Relaxed structures: Al2BP3

A uniaxial stress strained Al2BP3 along [0001]. Positive strain is tensile. Indices refer to the conventional cell of the ordered crystal (P3m1). On the cubic axes of the simpler crystal in which B and Al aren't told apart, [0001] is of the type <111>. The atoms and the rest of the lattice relaxed, so that the only stress is the imposed one.

Al2BP3 (P3m1), relaxed in WC (ABINIT):
{"group": "P3m1", "cell": {"a": 3.642, "c": 9.142}, "sites": [["Al", "1a", 0, 0, 0.9859], ["Al", "1c", "2/3", "1/3", 0.3439], ["B", "1b", "1/3", "2/3", 0.6608], ["P", "1a", 0, 0, 0.7266], ["P", "1b", "1/3", "2/3", 0.4456], ["P", "1c", "2/3", "1/3", 0.0872]]}

Al2BP3 (P3m1), relaxed in rSCAN (GPAW):
{"group": "P3m1", "cell": {"a": 3.653, "c": 9.123}, "sites": [["Al", "1a", 0, 0, 0.9872], ["Al", "1c", "2/3", "1/3", 0.3441], ["B", "1b", "1/3", "2/3", 0.6601], ["P", "1a", 0, 0, 0.7278], ["P", "1b", "1/3", "2/3", 0.444], ["P", "1c", "2/3", "1/3", 0.0868]]}

Al2BP3 (P3m1), +1% uniaxial strain along [0001], relaxed in r2SCAN (VASP):
{"group": "P3m1", "cell": {"a": 3.645, "c": 9.214}, "sites": [["Al", "1a", 0, 0, 0.9867], ["Al", "1c", "2/3", "1/3", 0.3438], ["B", "1b", "1/3", "2/3", 0.6597], ["P", "1a", 0, 0, 0.7279], ["P", "1b", "1/3", "2/3", 0.4446], ["P", "1c", "2/3", "1/3", 0.0874]]}

Al2BP3 (P3m1), +1% uniaxial strain along [0001], relaxed in PBEsol (GPAW):
{"group": "P3m1", "cell": {"a": 3.631, "c": 9.241}, "sites": [["Al", "1a", 0, 0, 0.985], ["Al", "1c", "2/3", "1/3", 0.3435], ["B", "1b", "1/3", "2/3", 0.6605], ["P", "1a", 0, 0, 0.7265], ["P", "1b", "1/3", "2/3", 0.4466], ["P", "1c", "2/3", "1/3", 0.0879]]}

Al2BP3 (P3m1), +1% uniaxial strain along [0001], relaxed in WC (ABINIT):
{"group": "P3m1", "cell": {"a": 3.633, "c": 9.233}, "sites": [["Al", "1a", 0, 0, 0.9853], ["Al", "1c", "2/3", "1/3", 0.3436], ["B", "1b", "1/3", "2/3", 0.6603], ["P", "1a", 0, 0, 0.7267], ["P", "1b", "1/3", "2/3", 0.4463], ["P", "1c", "2/3", "1/3", 0.0878]]}

Al2BP3 (P3m1), +1% uniaxial strain along [0001], relaxed in rSCAN (GPAW):
{"group": "P3m1", "cell": {"a": 3.645, "c": 9.214}, "sites": [["Al", "1a", 0, 0, 0.9866], ["Al", "1c", "2/3", "1/3", 0.3438], ["B", "1b", "1/3", "2/3", 0.6597], ["P", "1a", 0, 0, 0.7278], ["P", "1b", "1/3", "2/3", 0.4447], ["P", "1c", "2/3", "1/3", 0.0874]]}

Al2BP3 (P3m1), +2% uniaxial strain along [0001], relaxed in r2SCAN (VASP):
{"group": "P3m1", "cell": {"a": 3.638, "c": 9.306}, "sites": [["Al", "1a", 0, 0, 0.9862], ["Al", "1c", "2/3", "1/3", 0.3436], ["B", "1b", "1/3", "2/3", 0.6593], ["P", "1a", 0, 0, 0.7278], ["P", "1b", "1/3", "2/3", 0.4452], ["P", "1c", "2/3", "1/3", 0.0879]]}

Al2BP3 (P3m1), +2% uniaxial strain along [0001], relaxed in PBEsol (GPAW):
{"group": "P3m1", "cell": {"a": 3.622, "c": 9.333}, "sites": [["Al", "1a", 0, 0, 0.9845], ["Al", "1c", "2/3", "1/3", 0.3433], ["B", "1b", "1/3", "2/3", 0.66], ["P", "1a", 0, 0, 0.7265], ["P", "1b", "1/3", "2/3", 0.4472], ["P", "1c", "2/3", "1/3", 0.0884]]}

Al2BP3 (P3m1), +2% uniaxial strain along [0001], relaxed in WC (ABINIT):
{"group": "P3m1", "cell": {"a": 3.625, "c": 9.324}, "sites": [["Al", "1a", 0, 0, 0.9848], ["Al", "1c", "2/3", "1/3", 0.3434], ["B", "1b", "1/3", "2/3", 0.6599], ["P", "1a", 0, 0, 0.7267], ["P", "1b", "1/3", "2/3", 0.4469], ["P", "1c", "2/3", "1/3", 0.0884]]}

Al2BP3 (P3m1), +2% uniaxial strain along [0001], relaxed in rSCAN (GPAW):
{"group": "P3m1", "cell": {"a": 3.637, "c": 9.306}, "sites": [["Al", "1a", 0, 0, 0.9862], ["Al", "1c", "2/3", "1/3", 0.3436], ["B", "1b", "1/3", "2/3", 0.6593], ["P", "1a", 0, 0, 0.7278], ["P", "1b", "1/3", "2/3", 0.4453], ["P", "1c", "2/3", "1/3", 0.0879]]}

Al2BP3 (P3m1), +3% uniaxial strain along [0001], relaxed in r2SCAN (VASP):
{"group": "P3m1", "cell": {"a": 3.631, "c": 9.397}, "sites": [["Al", "1a", 0, 0, 0.9859], ["Al", "1c", "2/3", "1/3", 0.3434], ["B", "1b", "1/3", "2/3", 0.6589], ["P", "1a", 0, 0, 0.7278], ["P", "1b", "1/3", "2/3", 0.4457], ["P", "1c", "2/3", "1/3", 0.0883]]}

Al2BP3 (P3m1), +3% uniaxial strain along [0001], relaxed in PBEsol (GPAW):
{"group": "P3m1", "cell": {"a": 3.615, "c": 9.424}, "sites": [["Al", "1a", 0, 0, 0.9841], ["Al", "1c", "2/3", "1/3", 0.3432], ["B", "1b", "1/3", "2/3", 0.6596], ["P", "1a", 0, 0, 0.7264], ["P", "1b", "1/3", "2/3", 0.4478], ["P", "1c", "2/3", "1/3", 0.0889]]}

Al2BP3 (P3m1), +3% uniaxial strain along [0001], relaxed in WC (ABINIT):
{"group": "P3m1", "cell": {"a": 3.617, "c": 9.416}, "sites": [["Al", "1a", 0, 0, 0.9844], ["Al", "1c", "2/3", "1/3", 0.3432], ["B", "1b", "1/3", "2/3", 0.6594], ["P", "1a", 0, 0, 0.7266], ["P", "1b", "1/3", "2/3", 0.4475], ["P", "1c", "2/3", "1/3", 0.0889]]}

Al2BP3 (P3m1), +3% uniaxial strain along [0001], relaxed in rSCAN (GPAW):
{"group": "P3m1", "cell": {"a": 3.63, "c": 9.397}, "sites": [["Al", "1a", 0, 0, 0.9858], ["Al", "1c", "2/3", "1/3", 0.3435], ["B", "1b", "1/3", "2/3", 0.6589], ["P", "1a", 0, 0, 0.7277], ["P", "1b", "1/3", "2/3", 0.4458], ["P", "1c", "2/3", "1/3", 0.0883]]}

Al2BP3 (P3m1), +3% uniaxial strain along [0001], other dimensions held, relaxed in r2SCAN (VASP):
{"group": "P3m1", "cell": {"a": 3.653, "c": 9.397}, "sites": [["Al", "1a", 0, 0, 0.9865], ["Al", "1c", "2/3", "1/3", 0.3438], ["B", "1b", "1/3", "2/3", 0.6586], ["P", "1a", 0, 0, 0.7279], ["P", "1b", "1/3", "2/3", 0.4452], ["P", "1c", "2/3", "1/3", 0.088]]}

Al2BP3 (P3m1), +3% uniaxial strain along [0001], other dimensions held, relaxed in PBEsol (GPAW):
{"group": "P3m1", "cell": {"a": 3.639, "c": 9.424}, "sites": [["Al", "1a", 0, 0, 0.9848], ["Al", "1c", "2/3", "1/3", 0.3436], ["B", "1b", "1/3", "2/3", 0.6593], ["P", "1a", 0, 0, 0.7265], ["P", "1b", "1/3", "2/3", 0.4472], ["P", "1c", "2/3", "1/3", 0.0886]]}

Al2BP3 (P3m1), +3% uniaxial strain along [0001], other dimensions held, relaxed in WC (ABINIT):
{"group": "P3m1", "cell": {"a": 3.642, "c": 9.416}, "sites": [["Al", "1a", 0, 0, 0.9851], ["Al", "1c", "2/3", "1/3", 0.3437], ["B", "1b", "1/3", "2/3", 0.6592], ["P", "1a", 0, 0, 0.7267], ["P", "1b", "1/3", "2/3", 0.4469], ["P", "1c", "2/3", "1/3", 0.0885]]}

Al2BP3 (P3m1), +3% uniaxial strain along [0001], other dimensions held, relaxed in rSCAN (GPAW):
{"group": "P3m1", "cell": {"a": 3.653, "c": 9.397}, "sites": [["Al", "1a", 0, 0, 0.9864], ["Al", "1c", "2/3", "1/3", 0.3439], ["B", "1b", "1/3", "2/3", 0.6586], ["P", "1a", 0, 0, 0.7278], ["P", "1b", "1/3", "2/3", 0.4453], ["P", "1c", "2/3", "1/3", 0.088]]}
